Computed properties of Co6Zn2BN (P4/mmm)

This crystal was built from Mn6Zn2BN (P4/mmm; itself made from Mn3ZnC by substitution) by replacing Mn by Co.

How was it computed?
The geometry is from PBE (420 eV cutoff) under symmetry constraints. Single-point runs followed with the hybrid HSE06. Values from the machine-learned potential MACE-MPA-0 follow a separate relaxation.

Computing times, on virtual CPUs of a shared Intel Xeon (Granite Rapids) server
Method | k-points | One run
PBE | 8×8×4 | 86 s on 2 CPUs
r2SCAN | 8×8×4 | 4.5 min on 2 CPUs
HSE06 | 5×5×2 | 3.5 min on 4 CPUs
MACE-MPA-0 | n/a | under 1 s on 1 CPU
One run is the wall time to compute the 10-atom cell from scratch, at fixed geometry with those k-points, plus any analysis of its bands, orbitals and charges, which differs between methods.

Bulk Co6Zn2BN was computed with parallel spins. At its relaxed geometry under PBE, the lower of two antiparallel starts ends within 15 meV per magnetic atom, so the true order is left open.

Where are the atoms?
data_Co6Zn2BN
_symmetry_space_group_name_H-M 'P4/mmm'
_symmetry_Int_Tables_number 123
_cell_length_a 3.757
_cell_length_b 3.757
_cell_length_c 7.507
_cell_angle_alpha 90
_cell_angle_beta 90
_cell_angle_gamma 90
loop_
_atom_site_label
_atom_site_fract_x
_atom_site_fract_y
_atom_site_fract_z
B1 0.5 0.5 0
N1 0.5 0.5 0.5
Co1 0.5 0.5 0.2561
Co2 0 0.5 0
Co3 0 0.5 0.5
Zn1 0 0 0.2409

What does the calculation predict?
Property | Method and value
Formation energy (eV/atom) | PBE gives −0.047, MACE-MPA-0 gives −0.057
Spin moment per atom (μB) | PBE gives 0.29, HSE06 gives 0.80
Volume per atom (Å³) | PBE gives 10.60, MACE-MPA-0 gives 10.70
Bulk modulus (GPa) | MACE-MPA-0 gives 202

It has no band gap in PBE, and the states at the Fermi level are mainly Co d.

What is known of its stability?
At 0 K, MACE-MPA-0 finds no imaginary vibration in a supercell of 40 atoms.